Computed properties of CsFeSe2 (Immm)

The starting structure is that of CsFeS2 (Immm), with S replaced by Se.

Method
We optimised the atoms and lattice with plane-wave PBE in VASP, keeping the symmetry.

Computing times, on virtual CPUs of a shared server
Method | k-points | One run
PBE (VASP) | 8×8×8 | 4.5 min on 16 CPUs
One run is the wall time to compute the 8-atom cell from scratch, at fixed geometry with those k-points, plus any analysis of its bands, orbitals and charges, which differs between methods.

The density of states is a broadened average over interpolated bands, and can be 20% or more from the value at the Fermi level itself. The spins were started parallel.

Structure
Orthorhombic, Immm (No. 71), with a = 5.621 Å, b = 7.358 Å, c = 12.784 Å
Fe 4e (0.251, 0, 0)
Se 4h (0, 0.246, 1/2), 4i (0, 0, 0.1465)
Cs 4j (0, 1/2, 0.1731)

Properties
Property | PBE
Formation energy (eV/atom) | −0.697
Spin moment per atom (μB) | 0.74
Volume per atom (Å³) | 33.05
Density of states within 0.4 eV of E_F (states/eV per atom) | 0.55

It has no band gap in PBE, and the states at the Fermi level are mainly Fe d and Se p.

Stability
In PBE an antiparallel order lies 360 meV per Fe atom lower and has a gap of 0.62 eV.